Relaxed structures: PtSSe

The amount of P in PtSSe was varied, by putting it in place of one Se atom in cells of 24 and 12 atoms. In each cell the atoms and the lattice relaxed.

PtSSe (P21/m), relaxed in LDA (GPAW):
{"group": "P2_1/m", "cell": {"a": 4.661, "b": 3.65, "c": 6.316, "beta": 90.25}, "sites": [["Pt", "2e", 0.0037, 0.25, 0.2417], ["S", "2e", 0.256, 0.75, 0.0828], ["Se", "2e", 0.2694, 0.25, 0.5855]]}

P substituting for Se in PtSSe (P21/m), 12.5% P, relaxed in PBE+D3(BJ) (VASP):
24
Lattice="-4.6725 0 -6.3363 4.6979 0 -6.3606 4.6852 -7.3424 -0.0121" pbc="T T T"
Pt 4.755 -6.425 -11.152
Se 3.467 -4.602 -10.072
Se -1.219 -0.905 -10.06
P 5.862 -6.425 -9.005
Se 1.297 -2.753 -8.978
Pt -0.007 -4.59 -7.878
Pt 4.726 -4.627 -7.916
Pt 0.04 -0.88 -7.904
S 8.129 -6.425 -6.956
S 3.52 -6.425 -6.905
S -1.203 -2.766 -6.857
S 3.482 -2.741 -6.869
S 1.223 -4.587 -5.818
S 5.91 -4.602 -5.84
S -3.462 -0.92 -5.806
S 1.225 -0.905 -5.828
Pt 4.705 -6.425 -4.825
Pt 4.714 -2.765 -4.823
Pt 0.029 -2.741 -4.811
Se 3.4 -4.61 -3.709
Se -1.285 -0.897 -3.697
Se 5.956 -6.425 -2.643
Se 1.284 -2.754 -2.629
Pt -0.02 -0.917 -1.53

P substituting for Se in PtSSe (P21/m), 25% P, relaxed in PBE+D3(BJ) (VASP):
12
Lattice="-4.6255 3.6612 0.0316 4.6255 3.6612 -0.0316 0.0388 3.6612 -6.3188" pbc="T T T"
S -3.371 6.42 -5.754
S 1.254 6.394 -5.786
Pt 0.059 4.576 -4.763
Pt 0.062 8.238 -4.791
Se -1.239 6.418 -3.685
Se 3.386 6.396 -3.717
Se -3.324 4.576 -2.585
P 1.176 4.576 -2.594
Pt 0.029 2.772 -1.54
Pt 0.029 6.381 -1.54
S 3.346 4.576 -0.62
S -1.175 4.576 -0.538

P substituting for Se in PtSSe (P21/m), 25% P, relaxed in LDA (GPAW):
12
Lattice="-4.565 3.6327 0.0258 4.565 3.6327 -0.0258 0.0306 3.6327 -6.2696" pbc="T T T"
S 1.23 6.346 -5.743
S -3.335 6.368 -5.717
Pt 0.055 8.174 -4.754
Pt 0.052 4.541 -4.727
Se 3.338 6.345 -3.682
Se -1.227 6.369 -3.656
Se -3.286 4.541 -2.57
P 1.161 4.541 -2.58
Pt 0.025 2.75 -1.528
Pt 0.025 6.332 -1.528
S 3.305 4.541 -0.6
S -1.16 4.541 -0.532
